Relaxed structures: TaNb2Sb3

Hydrostatic pressure was applied to TaNb2Sb3. The atoms and the lattice relaxed at each pressure.

TaNb2Sb3 (Imm2), relaxed in SG4 (VASP):
{"group": "Imm2", "cell": {"a": 3.701, "b": 3.703, "c": 36.054}, "sites": [["Nb", "2a", 0, 0, 0.4175], ["Nb", "2a", 0, 0, 0.7508], ["Nb", "2b", 0, 0.5, 0.1673], ["Nb", "2b", 0, 0.5, 0.8342], ["Sb", "2a", 0, 0, 0.2769], ["Sb", "2a", 0, 0, 0.6103], ["Sb", "2a", 0, 0, 0.9433], ["Sb", "2b", 0, 0.5, 0.0267], ["Sb", "2b", 0, 0.5, 0.3602], ["Sb", "2b", 0, 0.5, 0.6936], ["Ta", "2a", 0, 0, 0.0838], ["Ta", "2b", 0, 0.5, 0.5006]]}

TaNb2Sb3 (Imm2), relaxed in HSEsol (our DFT code):
{"group": "Imm2", "cell": {"a": 3.675, "b": 3.686, "c": 36.098}, "sites": [["Nb", "2a", 0, 0, 0.1672], ["Nb", "2a", 0, 0, 0.8341], ["Nb", "2b", 0, 0.5, 0.4173], ["Nb", "2b", 0, 0.5, 0.7507], ["Sb", "2a", 0, 0, 0.0269], ["Sb", "2a", 0, 0, 0.3603], ["Sb", "2a", 0, 0, 0.6938], ["Sb", "2b", 0, 0.5, 0.2771], ["Sb", "2b", 0, 0.5, 0.6105], ["Sb", "2b", 0, 0.5, 0.9433], ["Ta", "2a", 0, 0, 0.5003], ["Ta", "2b", 0, 0.5, 0.0837]]}

TaNb2Sb3 (Imm2), relaxed in HSE06 (our DFT code):
{"group": "Imm2", "cell": {"a": 3.7, "b": 3.708, "c": 36.415}, "sites": [["Nb", "2a", 0, 0, 0.4172], ["Nb", "2a", 0, 0, 0.7506], ["Nb", "2b", 0, 0.5, 0.1672], ["Nb", "2b", 0, 0.5, 0.8341], ["Sb", "2a", 0, 0, 0.2771], ["Sb", "2a", 0, 0, 0.6106], ["Sb", "2a", 0, 0, 0.9433], ["Sb", "2b", 0, 0.5, 0.0269], ["Sb", "2b", 0, 0.5, 0.3603], ["Sb", "2b", 0, 0.5, 0.6939], ["Ta", "2a", 0, 0, 0.0837], ["Ta", "2b", 0, 0.5, 0.5002]]}

TaNb2Sb3 (Imm2), at 1.5 GPa, relaxed in r2SCAN (our DFT code):
{"group": "Imm2", "cell": {"a": 3.713, "b": 3.714, "c": 36.525}, "sites": [["Nb", "2a", 0, 0, 0.1669], ["Nb", "2a", 0, 0, 0.834], ["Nb", "2b", 0, 0.5, 0.4176], ["Nb", "2b", 0, 0.5, 0.7505], ["Sb", "2a", 0, 0, 0.0269], ["Sb", "2a", 0, 0, 0.3606], ["Sb", "2a", 0, 0, 0.6937], ["Sb", "2b", 0, 0.5, 0.2771], ["Sb", "2b", 0, 0.5, 0.6102], ["Sb", "2b", 0, 0.5, 0.9438], ["Ta", "2a", 0, 0, 0.5005], ["Ta", "2b", 0, 0.5, 0.0834]]}

TaNb2Sb3 (Imm2), at 1.5 GPa, relaxed in PBEsol (our DFT code):
{"group": "Imm2", "cell": {"a": 3.69, "b": 3.693, "c": 36.04}, "sites": [["Nb", "2a", 0, 0, 0.1672], ["Nb", "2a", 0, 0, 0.8342], ["Nb", "2b", 0, 0.5, 0.4176], ["Nb", "2b", 0, 0.5, 0.7507], ["Sb", "2a", 0, 0, 0.0268], ["Sb", "2a", 0, 0, 0.3603], ["Sb", "2a", 0, 0, 0.6936], ["Sb", "2b", 0, 0.5, 0.277], ["Sb", "2b", 0, 0.5, 0.6102], ["Sb", "2b", 0, 0.5, 0.9435], ["Ta", "2a", 0, 0, 0.5006], ["Ta", "2b", 0, 0.5, 0.0837]]}

TaNb2Sb3 (Imm2), at 1.5 GPa, relaxed in HSEsol (our DFT code):
{"group": "Imm2", "cell": {"a": 3.667, "b": 3.679, "c": 35.896}, "sites": [["Nb", "2a", 0, 0, 0.4173], ["Nb", "2a", 0, 0, 0.7507], ["Nb", "2b", 0, 0.5, 0.1673], ["Nb", "2b", 0, 0.5, 0.8342], ["Sb", "2a", 0, 0, 0.277], ["Sb", "2a", 0, 0, 0.6105], ["Sb", "2a", 0, 0, 0.9433], ["Sb", "2b", 0, 0.5, 0.0268], ["Sb", "2b", 0, 0.5, 0.3603], ["Sb", "2b", 0, 0.5, 0.6938], ["Ta", "2a", 0, 0, 0.0838], ["Ta", "2b", 0, 0.5, 0.5004]]}

TaNb2Sb3 (Imm2), at 1.5 GPa, relaxed in HSE06 (our DFT code):
{"group": "Imm2", "cell": {"a": 3.692, "b": 3.701, "c": 36.182}, "sites": [["Nb", "2a", 0, 0, 0.0826], ["Nb", "2a", 0, 0, 0.7492], ["Nb", "2b", 0, 0.5, 0.166], ["Nb", "2b", 0, 0.5, 0.8328], ["Sb", "2a", 0, 0, 0.2229], ["Sb", "2a", 0, 0, 0.5567], ["Sb", "2a", 0, 0, 0.8894], ["Sb", "2b", 0, 0.5, 0.3062], ["Sb", "2b", 0, 0.5, 0.6398], ["Sb", "2b", 0, 0.5, 0.9732], ["Ta", "2a", 0, 0, 0.4161], ["Ta", "2b", 0, 0.5, 0.4998]]}

TaNb2Sb3 (Imm2), at 3 GPa, relaxed in r2SCAN (our DFT code):
{"group": "Imm2", "cell": {"a": 3.703, "b": 3.705, "c": 36.343}, "sites": [["Nb", "2a", 0, 0, 0.4176], ["Nb", "2a", 0, 0, 0.7506], ["Nb", "2b", 0, 0.5, 0.1669], ["Nb", "2b", 0, 0.5, 0.8341], ["Sb", "2a", 0, 0, 0.2771], ["Sb", "2a", 0, 0, 0.6102], ["Sb", "2a", 0, 0, 0.9438], ["Sb", "2b", 0, 0.5, 0.0269], ["Sb", "2b", 0, 0.5, 0.3605], ["Sb", "2b", 0, 0.5, 0.6936], ["Ta", "2a", 0, 0, 0.0835], ["Ta", "2b", 0, 0.5, 0.5006]]}

TaNb2Sb3 (Imm2), at 3 GPa, relaxed in PBEsol (our DFT code):
{"group": "Imm2", "cell": {"a": 3.682, "b": 3.683, "c": 35.86}, "sites": [["Nb", "2a", 0, 0, 0.1672], ["Nb", "2a", 0, 0, 0.8342], ["Nb", "2b", 0, 0.5, 0.4176], ["Nb", "2b", 0, 0.5, 0.7508], ["Sb", "2a", 0, 0, 0.0267], ["Sb", "2a", 0, 0, 0.3602], ["Sb", "2a", 0, 0, 0.6936], ["Sb", "2b", 0, 0.5, 0.2769], ["Sb", "2b", 0, 0.5, 0.6102], ["Sb", "2b", 0, 0.5, 0.9434], ["Ta", "2a", 0, 0, 0.5006], ["Ta", "2b", 0, 0.5, 0.0838]]}

TaNb2Sb3 (Imm2), at 3 GPa, relaxed in HSEsol (our DFT code):
{"group": "Imm2", "cell": {"a": 3.664, "b": 3.67, "c": 35.664}, "sites": [["Nb", "2a", 0, 0, 0.1673], ["Nb", "2a", 0, 0, 0.8342], ["Nb", "2b", 0, 0.5, 0.4174], ["Nb", "2b", 0, 0.5, 0.7508], ["Sb", "2a", 0, 0, 0.0268], ["Sb", "2a", 0, 0, 0.3602], ["Sb", "2a", 0, 0, 0.6937], ["Sb", "2b", 0, 0.5, 0.2769], ["Sb", "2b", 0, 0.5, 0.6104], ["Sb", "2b", 0, 0.5, 0.9432], ["Ta", "2a", 0, 0, 0.5004], ["Ta", "2b", 0, 0.5, 0.0839]]}

TaNb2Sb3 (Imm2), at 3 GPa, relaxed in HSE06 (our DFT code):
{"group": "Imm2", "cell": {"a": 3.685, "b": 3.692, "c": 35.983}, "sites": [["Nb", "2a", 0, 0, 0.166], ["Nb", "2a", 0, 0, 0.8328], ["Nb", "2b", 0, 0.5, 0.0825], ["Nb", "2b", 0, 0.5, 0.7492], ["Sb", "2a", 0, 0, 0.3063], ["Sb", "2a", 0, 0, 0.6398], ["Sb", "2a", 0, 0, 0.9732], ["Sb", "2b", 0, 0.5, 0.223], ["Sb", "2b", 0, 0.5, 0.5568], ["Sb", "2b", 0, 0.5, 0.8895], ["Ta", "2a", 0, 0, 0.4997], ["Ta", "2b", 0, 0.5, 0.416]]}

TaNb2Sb3 (Imm2), at 6 GPa, relaxed in r2SCAN (our DFT code):
{"group": "Imm2", "cell": {"a": 3.685, "b": 3.687, "c": 35.996}, "sites": [["Nb", "2a", 0, 0, 0.4176], ["Nb", "2a", 0, 0, 0.7507], ["Nb", "2b", 0, 0.5, 0.167], ["Nb", "2b", 0, 0.5, 0.8341], ["Sb", "2a", 0, 0, 0.277], ["Sb", "2a", 0, 0, 0.6101], ["Sb", "2a", 0, 0, 0.9436], ["Sb", "2b", 0, 0.5, 0.0268], ["Sb", "2b", 0, 0.5, 0.3604], ["Sb", "2b", 0, 0.5, 0.6936], ["Ta", "2a", 0, 0, 0.0836], ["Ta", "2b", 0, 0.5, 0.5006]]}

TaNb2Sb3 (Imm2), at 6 GPa, relaxed in PBEsol (our DFT code):
{"group": "Imm2", "cell": {"a": 3.664, "b": 3.666, "c": 35.527}, "sites": [["Nb", "2a", 0, 0, 0.4176], ["Nb", "2a", 0, 0, 0.7509], ["Nb", "2b", 0, 0.5, 0.1674], ["Nb", "2b", 0, 0.5, 0.8343], ["Sb", "2a", 0, 0, 0.2768], ["Sb", "2a", 0, 0, 0.6102], ["Sb", "2a", 0, 0, 0.9433], ["Sb", "2b", 0, 0.5, 0.0266], ["Sb", "2b", 0, 0.5, 0.3601], ["Sb", "2b", 0, 0.5, 0.6935], ["Ta", "2a", 0, 0, 0.0839], ["Ta", "2b", 0, 0.5, 0.5007]]}

TaNb2Sb3 (Imm2), at 6 GPa, relaxed in SG4 (VASP):
{"group": "Imm2", "cell": {"a": 3.665, "b": 3.667, "c": 35.374}, "sites": [["Nb", "2a", 0, 0, 0.4176], ["Nb", "2a", 0, 0, 0.751], ["Nb", "2b", 0, 0.5, 0.1675], ["Nb", "2b", 0, 0.5, 0.8343], ["Sb", "2a", 0, 0, 0.2767], ["Sb", "2a", 0, 0, 0.6102], ["Sb", "2a", 0, 0, 0.943], ["Sb", "2b", 0, 0.5, 0.0266], ["Sb", "2b", 0, 0.5, 0.36], ["Sb", "2b", 0, 0.5, 0.6935], ["Ta", "2a", 0, 0, 0.084], ["Ta", "2b", 0, 0.5, 0.5007]]}

TaNb2Sb3 (Imm2), at 6 GPa, relaxed in HSEsol (our DFT code):
{"group": "Imm2", "cell": {"a": 3.646, "b": 3.656, "c": 35.341}, "sites": [["Nb", "2a", 0, 0, 0.4175], ["Nb", "2a", 0, 0, 0.7509], ["Nb", "2b", 0, 0.5, 0.1675], ["Nb", "2b", 0, 0.5, 0.8343], ["Sb", "2a", 0, 0, 0.2768], ["Sb", "2a", 0, 0, 0.6104], ["Sb", "2a", 0, 0, 0.9431], ["Sb", "2b", 0, 0.5, 0.0267], ["Sb", "2b", 0, 0.5, 0.3601], ["Sb", "2b", 0, 0.5, 0.6936], ["Ta", "2a", 0, 0, 0.0841], ["Ta", "2b", 0, 0.5, 0.5005]]}

TaNb2Sb3 (Imm2), at 6 GPa, relaxed in HSE06 (our DFT code):
{"group": "Imm2", "cell": {"a": 3.674, "b": 3.676, "c": 35.573}, "sites": [["Nb", "2a", 0, 0, 0.0825], ["Nb", "2a", 0, 0, 0.7492], ["Nb", "2b", 0, 0.5, 0.1658], ["Nb", "2b", 0, 0.5, 0.8326], ["Sb", "2a", 0, 0, 0.2232], ["Sb", "2a", 0, 0, 0.5567], ["Sb", "2a", 0, 0, 0.8897], ["Sb", "2b", 0, 0.5, 0.3065], ["Sb", "2b", 0, 0.5, 0.6399], ["Sb", "2b", 0, 0.5, 0.9733], ["Ta", "2a", 0, 0, 0.4162], ["Ta", "2b", 0, 0.5, 0.4993]]}
